Relaxed structures: WMoS4

A uniaxial stress strained a sheet of WMoS4 in its plane, at right angles to a shortest lattice vector. Positive strain is tensile. The atoms and the rest of the lattice relaxed, so that the only stress is the imposed one.

A sheet of WMoS4, -2% uniaxial strain in its plane, at right angles to a shortest lattice vector, relaxed in r2SCAN (VASP):
6
Lattice="5.4059 0 0 0 3.2 0 0 0 16.1543" pbc="T T F"
S 0.9 0 6.513
S 3.607 1.6 6.515
W 4.504 0 8.077
Mo 1.791 1.6 8.077
S 0.9 0 9.641
S 3.607 1.6 9.64

A sheet of WMoS4, -2% uniaxial strain in its plane, at right angles to a shortest lattice vector, relaxed in PBEsol (GPAW):
6
Lattice="5.3338 0 0 0 3.1586 0 0 0 16.1543" pbc="T T F"
S 0.892 0 6.505
S 3.556 1.579 6.504
W 4.442 0 8.077
Mo 1.768 1.579 8.077
S 0.892 0 9.649
S 3.556 1.579 9.65

A sheet of WMoS4, -1% uniaxial strain in its plane, at right angles to a shortest lattice vector, relaxed in r2SCAN (VASP):
6
Lattice="5.461 0 0 0 3.1915 0 0 0 16.1543" pbc="T T F"
S 0.908 0 6.517
S 3.643 1.596 6.519
W 4.553 0 8.077
Mo 1.811 1.596 8.077
S 0.908 0 9.637
S 3.643 1.596 9.636

A sheet of WMoS4, -1% uniaxial strain in its plane, at right angles to a shortest lattice vector, relaxed in PBEsol (GPAW):
6
Lattice="5.3883 0 0 0 3.1509 0 0 0 16.1543" pbc="T T F"
S 0.899 0 6.509
S 3.592 1.575 6.509
W 4.49 0 8.077
Mo 1.788 1.575 8.077
S 0.899 0 9.645
S 3.592 1.575 9.645

A sheet of WMoS4, +1% uniaxial strain in its plane, at right angles to a shortest lattice vector, relaxed in r2SCAN (VASP):
6
Lattice="5.5713 0 0 0 3.1761 0 0 0 16.1543" pbc="T T F"
S 0.922 0 6.525
S 3.715 1.588 6.527
W 4.651 0 8.077
Mo 1.852 1.588 8.077
S 0.922 0 9.63
S 3.715 1.588 9.628

A sheet of WMoS4, +2% uniaxial strain in its plane, at right angles to a shortest lattice vector, relaxed in r2SCAN (VASP):
6
Lattice="5.6265 0 0 0 3.169 0 0 0 16.1543" pbc="T T F"
S 0.93 0 6.529
S 3.752 1.584 6.531
W 4.7 0 8.077
Mo 1.871 1.584 8.077
S 0.93 0 9.626
S 3.752 1.584 9.623

A sheet of WMoS4, +2% uniaxial strain in its plane, at right angles to a shortest lattice vector, other dimensions held, relaxed in r2SCAN (VASP):
6
Lattice="5.6265 0 0 0 3.1834 0 0 0 16.1543" pbc="T T F"
S 0.93 0 6.531
S 3.752 1.592 6.533
W 4.699 0 8.077
Mo 1.87 1.592 8.077
S 0.93 0 9.623
S 3.752 1.592 9.621

A sheet of WMoS4, +2% uniaxial strain in its plane, at right angles to a shortest lattice vector, other dimensions held, relaxed in PBEsol (GPAW):
6
Lattice="5.5515 0 0 0 3.142 0 0 0 16.1543" pbc="T T F"
S 0.921 0 6.524
S 3.698 1.571 6.524
W 4.635 0 8.077
Mo 1.848 1.571 8.077
S 0.921 0 9.63
S 3.698 1.571 9.63
